Relaxed structures: Ba2ScNbO6

In Ba2ScNbO6, one Sc atom in 4 was replaced by Ti or La. All runs used one cell of 40 atoms, in which the atoms and the lattice relaxed.

Ti substituting for Sc in Ba2ScNbO6 (Fm-3m), 1 in 4, relaxed in r2SCAN (VASP):
{"group": "Pm-3m", "cell": {"a": 8.21}, "sites": [["Ba", "8g", 0.2493, 0.2493, 0.2493], ["Nb", "1b", 0.5, 0.5, 0.5], ["Nb", "3d", 0, 0, 0.5], ["O", "6e", 0, 0, 0.2488], ["O", "6f", 0.257, 0.5, 0.5], ["O", "12h", 0, 0.2424, 0.5], ["Sc", "3c", 0, 0.5, 0.5], ["Ti", "1a", 0, 0, 0]]}

Ti substituting for Sc in Ba2ScNbO6 (Fm-3m), 1 in 4, relaxed in PBEsol (VASP):
{"group": "Pm-3m", "cell": {"a": 8.155}, "sites": [["Ba", "8g", 0.2494, 0.2494, 0.2494], ["Nb", "1b", 0.5, 0.5, 0.5], ["Nb", "3d", 0, 0, 0.5], ["O", "6e", 0, 0, 0.2484], ["O", "6f", 0.2564, 0.5, 0.5], ["O", "12h", 0, 0.2429, 0.5], ["Sc", "3c", 0, 0.5, 0.5], ["Ti", "1a", 0, 0, 0]]}

La substituting for Sc in Ba2ScNbO6 (Fm-3m), 1 in 4, relaxed in r2SCAN (VASP):
40
Lattice="0.0031 -0.0089 -8.3569 5.9154 5.9043 0.0041 5.9194 -5.9082 -0.0084" pbc="T T T"
Nb 5.924 -5.9 -8.356
Nb 5.909 0.024 -8.357
O 7.33 -4.48 -8.324
Sc 2.983 -2.935 -8.334
O 1.432 -1.414 -8.328
O 7.323 1.439 -8.213
O 7.401 -1.451 -8.148
O 5.648 -0.111 -6.45
Ba 5.908 -2.983 -6.321
O 3.098 -2.855 -6.255
Ba 2.891 -0.042 -6.287
Ba 8.94 0.007 -6.318
O 11.787 -0.006 -6.344
Ba 5.957 3.02 -6.292
O 3.132 2.835 -6.168
O 7.573 1.555 -4.502
O 7.382 -1.751 -4.309
Sc 0.026 0.002 -4.174
La 5.918 0.017 -4.169
O 1.596 1.417 -4.196
Nb 2.971 2.959 -4.198
O 7.307 4.307 -4.205
O 4.454 -4.296 -4.142
O 4.133 -1.443 -4.074
O 10.209 -1.435 -4.15
Nb 8.883 2.934 -4.141
O 4.375 1.68 -3.836
O 8.717 2.843 -2.174
Ba 5.956 -2.971 -2.053
O 8.729 -2.847 -2.103
Ba 2.883 0.03 -2.06
O 0.03 0.001 -2.003
Ba 8.95 -0.024 -2.024
Ba 5.902 3.046 -2.031
O 6.237 -0.13 -1.899
O 4.483 -1.464 -0.195
O 4.487 1.412 -0.157
Sc 8.857 -2.925 -0.016
O 10.389 1.403 -0.032
O 4.508 4.473 -0.012

La substituting for Sc in Ba2ScNbO6 (Fm-3m), 1 in 4, relaxed in PBEsol (VASP):
40
Lattice="0.005 -0.0152 -8.2989 5.8736 5.8589 0.0072 5.8782 -5.8635 -0.0143" pbc="T T T"
Nb 5.89 -5.858 -8.304
O 7.281 -4.439 -8.262
Sc 2.97 -2.913 -8.281
O 1.434 -1.408 -8.265
Nb 5.874 0.015 -8.301
O 7.362 -1.439 -8.064
O 7.268 1.43 -8.12
O 5.554 -0.16 -6.405
Ba 5.866 -2.968 -6.29
Ba 8.895 0 -6.29
O 11.696 -0.017 -6.297
Ba 5.922 2.997 -6.252
O 3.112 -2.805 -6.22
Ba 2.865 -0.045 -6.239
O 3.139 2.805 -6.122
O 7.545 1.515 -4.548
O 7.269 -1.8 -4.29
Nb 8.832 -2.925 -4.177
O 1.617 1.36 -4.172
O 7.216 4.235 -4.184
O 4.45 -4.241 -4.109
O 10.104 -1.394 -4.113
Sc 0.033 0.003 -4.144
La 5.883 0.018 -4.144
Nb 8.818 2.91 -4.115
O 4.058 -1.386 -4.017
O 4.366 1.682 -3.758
O 8.62 2.789 -2.159
O 8.644 -2.814 -2.087
Ba 5.919 -2.945 -2.047
O 0.04 0.001 -1.994
Ba 2.863 0.043 -2.041
Ba 8.905 -0.022 -2.004
Ba 5.865 3.031 -2.001
O 6.247 -0.137 -1.891
O 4.46 -1.464 -0.247
O 4.452 1.4 -0.174
Sc 8.799 -2.901 -0.018
O 10.306 1.39 -0.037
O 4.48 4.431 -0.017
